Relaxed structures: ZnCl2

The crystal structure of ZnCl2 was changed from Pna21 to I-42d, P42/nmc or R-3m. The composition was held, and the atoms and the lattice relaxed within each structure's symmetry.

ZnCl2 (Pna21), relaxed in PBE+D3(BJ) (VASP):
{"group": "Pna2_1", "cell": {"a": 6.405, "b": 7.554, "c": 6.103}, "sites": [["Cl", "4a", 0.0758, 0.1265, 0.9988], ["Cl", "4a", 0.0804, 0.6261, 0], ["Zn", "4a", 0.0838, 0.1247, 0.3741]]}

ZnCl2 (Pna21), relaxed in LDA (GPAW):
{"group": "Pna2_1", "cell": {"a": 6.204, "b": 7.261, "c": 5.895}, "sites": [["Cl", "4a", 0.0771, 0.6218, 0.0043], ["Cl", "4a", 0.0799, 0.1302, 0.9946], ["Zn", "4a", 0.0855, 0.1247, 0.374]]}

ZnCl2 (I-42d), relaxed in PBE+D3(BJ) (VASP):
{"group": "I-42d", "cell": {"a": 5.33, "c": 10.344}, "sites": [["Cl", "8d", 0.2493, 0.75, 0.625], ["Zn", "4a", 0, 0, 0]]}

ZnCl2 (I-42d), relaxed in LDA (GPAW):
{"group": "I-42d", "cell": {"a": 5.108, "c": 10.115}, "sites": [["Cl", "8d", 0.2402, 0.75, 0.625], ["Zn", "4a", 0, 0, 0]]}

ZnCl2 (P42/nmc), relaxed in PBE+D3(BJ) (VASP):
{"group": "P4_2/nmc", "origin": 2, "cell": {"a": 3.678, "c": 10.679}, "sites": [["Cl", "4d", 0.25, 0.25, 0.1223], ["Zn", "2b", 0.25, 0.75, 0.75]]}

ZnCl2 (P42/nmc), relaxed in LDA (GPAW):
{"group": "P4_2/nmc", "origin": 2, "cell": {"a": 3.579, "c": 10.154}, "sites": [["Cl", "4d", 0.25, 0.25, 0.118], ["Zn", "2b", 0.25, 0.75, 0.75]]}

ZnCl2 (R-3m), relaxed in PBE+D3(BJ) (VASP):
{"group": "R-3m", "cell": {"a": 3.554, "c": 17.484}, "sites": [["Cl", "6c", 0, 0, 0.2548], ["Zn", "3a", 0, 0, 0]]}

ZnCl2 (R-3m), relaxed in LDA (GPAW):
{"group": "R-3m", "cell": {"a": 3.467, "c": 16.839}, "sites": [["Cl", "6c", 0, 0, 0.2535], ["Zn", "3a", 0, 0, 0]]}
